Relaxed structures: CdHgZnTe3

In CdHgZnTe3, one Cd atom in 8 (site 2 of 2) was replaced by Cu or Ga. All runs used one cell of 48 atoms, in which the atoms and the lattice relaxed.

CdHgZnTe3 (P3m1), relaxed in r2SCAN:
{"group": "P3m1", "cell": {"a": 4.533, "c": 22.275}, "sites": [["Cd", "1a", 0, 0, 0.4994], ["Cd", "1b", "1/3", "2/3", 0.326], ["Hg", "1a", 0, 0, 0.9987], ["Hg", "1c", "2/3", "1/3", 0.672], ["Te", "1a", 0, 0, 0.3725], ["Te", "1a", 0, 0, 0.8717], ["Te", "1b", "1/3", "2/3", 0.1988], ["Te", "1b", "1/3", "2/3", 0.7186], ["Te", "1c", "2/3", "1/3", 0.0455], ["Te", "1c", "2/3", "1/3", 0.5453], ["Zn", "1b", "1/3", "2/3", 0.8374], ["Zn", "1c", "2/3", "1/3", 0.1641]]}

Cu substituting for Cd (site 2 of 2) in CdHgZnTe3 (P3m1), 1 in 8, relaxed in r2SCAN:
{"group": "P3m1", "cell": {"a": 9.011, "c": 22.191}, "sites": [["Cd", "1b", "1/3", "2/3", 0.5015], ["Cd", "3d", 0.331, 0.1655, 0.506], ["Cd", "3d", 0.5034, 0.0067, 0.6716], ["Cu", "1a", 0, 0, 0.6745], ["Hg", "1b", "1/3", "2/3", 0.9989], ["Hg", "1c", "2/3", "1/3", 0.3329], ["Hg", "3d", 0.1668, 0.3335, 0.3295], ["Hg", "3d", 0.3328, 0.1664, 0.0005], ["Te", "1a", 0, 0, 0.2814], ["Te", "1a", 0, 0, 0.7917], ["Te", "1b", "1/3", "2/3", 0.1271], ["Te", "1b", "1/3", "2/3", 0.628], ["Te", "1c", "2/3", "1/3", 0.4594], ["Te", "1c", "2/3", "1/3", 0.9534], ["Te", "3d", 0, 0.5, 0.7997], ["Te", "3d", 0.1658, 0.3317, 0.4558], ["Te", "3d", 0.1659, 0.3319, 0.952], ["Te", "3d", 0.3097, 0.1548, 0.6321], ["Te", "3d", 0.3333, 0.1667, 0.1278], ["Te", "3d", 0.5008, 0.0016, 0.282], ["Zn", "1a", 0, 0, 0.1625], ["Zn", "1c", "2/3", "1/3", 0.8336], ["Zn", "3d", 0.0001, 0.5001, 0.1627], ["Zn", "3d", 0.1633, 0.3265, 0.8319]]}

Cu substituting for Cd (site 2 of 2) in CdHgZnTe3 (P3m1), 1 in 8, relaxed in PBEsol:
{"group": "P3m1", "cell": {"a": 8.932, "c": 21.965}, "sites": [["Cd", "1b", "1/3", "2/3", 0.5018], ["Cd", "3d", 0.3312, 0.1656, 0.5062], ["Cd", "3d", 0.5037, 0.0074, 0.6712], ["Cu", "1a", 0, 0, 0.6746], ["Hg", "1b", "1/3", "2/3", 0.9989], ["Hg", "1c", "2/3", "1/3", 0.333], ["Hg", "3d", 0.1668, 0.3335, 0.3297], ["Hg", "3d", 0.3328, 0.1664, 0.0003], ["Te", "1a", 0, 0, 0.2817], ["Te", "1a", 0, 0, 0.7912], ["Te", "1b", "1/3", "2/3", 0.1271], ["Te", "1b", "1/3", "2/3", 0.6283], ["Te", "1c", "2/3", "1/3", 0.4597], ["Te", "1c", "2/3", "1/3", 0.9533], ["Te", "3d", 0.0002, 0.5001, 0.7995], ["Te", "3d", 0.1658, 0.3317, 0.4562], ["Te", "3d", 0.166, 0.3321, 0.9519], ["Te", "3d", 0.3085, 0.1543, 0.6324], ["Te", "3d", 0.3333, 0.1667, 0.1278], ["Te", "3d", 0.5008, 0.0016, 0.2823], ["Zn", "1a", 0, 0, 0.1624], ["Zn", "1c", "2/3", "1/3", 0.8331], ["Zn", "3d", 0.0002, 0.5001, 0.1626], ["Zn", "3d", 0.1632, 0.3265, 0.8314]]}

Ga substituting for Cd (site 2 of 2) in CdHgZnTe3 (P3m1), 1 in 8, spin-polarized, relaxed in r2SCAN:
{"group": "P3m1", "cell": {"a": 9.069, "c": 22.27}, "sites": [["Cd", "1b", "1/3", "2/3", 0.4995], ["Cd", "3d", 0.0018, 0.5009, 0.6746], ["Cd", "3d", 0.3307, 0.1654, 0.5009], ["Ga", "1a", 0, 0, 0.6738], ["Hg", "1b", "1/3", "2/3", 0.0006], ["Hg", "1c", "2/3", "1/3", 0.3303], ["Hg", "3d", 0.167, 0.334, 0.3267], ["Hg", "3d", 0.3332, 0.1666, 0.0014], ["Te", "1a", 0, 0, 0.2813], ["Te", "1a", 0, 0, 0.7985], ["Te", "1b", "1/3", "2/3", 0.1281], ["Te", "1b", "1/3", "2/3", 0.6268], ["Te", "1c", "2/3", "1/3", 0.4575], ["Te", "1c", "2/3", "1/3", 0.9546], ["Te", "3d", 0.1661, 0.3322, 0.9537], ["Te", "3d", 0.1666, 0.3332, 0.4545], ["Te", "3d", 0.3261, 0.163, 0.6293], ["Te", "3d", 0.3333, 0.1666, 0.1282], ["Te", "3d", 0.5002, 0.0004, 0.8011], ["Te", "3d", 0.5008, 0.0016, 0.2815], ["Zn", "1a", 0, 0, 0.1624], ["Zn", "1c", "2/3", "1/3", 0.8364], ["Zn", "3d", 0.0001, 0.5001, 0.1625], ["Zn", "3d", 0.1671, 0.3343, 0.8354]]}

Ga substituting for Cd (site 2 of 2) in CdHgZnTe3 (P3m1), 1 in 8, spin-polarized, relaxed in PBEsol:
{"group": "P3m1", "cell": {"a": 8.999, "c": 22.001}, "sites": [["Cd", "1b", "1/3", "2/3", 0.4993], ["Cd", "3d", 0.0025, 0.5013, 0.6748], ["Cd", "3d", 0.3299, 0.1649, 0.501], ["Ga", "1a", 0, 0, 0.6736], ["Hg", "1b", "1/3", "2/3", 0.0003], ["Hg", "1c", "2/3", "1/3", 0.3307], ["Hg", "3d", 0.167, 0.334, 0.3264], ["Hg", "3d", 0.3331, 0.1666, 0.0014], ["Te", "1a", 0, 0, 0.2813], ["Te", "1a", 0, 0, 0.7979], ["Te", "1b", "1/3", "2/3", 0.1283], ["Te", "1b", "1/3", "2/3", 0.6268], ["Te", "1c", "2/3", "1/3", 0.4585], ["Te", "1c", "2/3", "1/3", 0.955], ["Te", "3d", 0.1659, 0.3319, 0.9537], ["Te", "3d", 0.1666, 0.3332, 0.4546], ["Te", "3d", 0.3261, 0.163, 0.6298], ["Te", "3d", 0.3333, 0.1667, 0.1286], ["Te", "3d", 0.5003, 0.0006, 0.8015], ["Te", "3d", 0.501, 0.002, 0.2817], ["Zn", "1a", 0, 0, 0.1616], ["Zn", "1c", "2/3", "1/3", 0.8362], ["Zn", "3d", 0.0001, 0.5001, 0.1618], ["Zn", "3d", 0.1672, 0.3345, 0.8348]]}
